Relaxed structures: Co2NiAg

In Co2NiAg, every Co atom was replaced by Al or Cu. Each began in the structure of Co2NiAg, and the atoms and the lattice relaxed within its symmetry.

Al2NiAg (R3m), relaxed in PBEsol (VASP):
{"group": "R3m", "cell": {"a": 2.813, "c": 25.393}, "sites": [["Ag", "3a", 0, 0, 0.7462], ["Al", "3a", 0, 0, 0.2586], ["Al", "3a", 0, 0, 0.5003], ["Ni", "3a", 0, 0, 0.9949]]}

Al2NiAg (R3m), held on the lattice of Co2NiAg, relaxed in PBEsol (VASP):
{"group": "R3m", "cell": {"a": 2.582, "c": 25.079}, "sites": [["Ag", "3a", 0, 0, 0.2531], ["Al", "3a", 0, 0, 0.4984], ["Al", "3a", 0, 0, 0.7436], ["Ni", "3a", 0, 0, 0.0049]]}
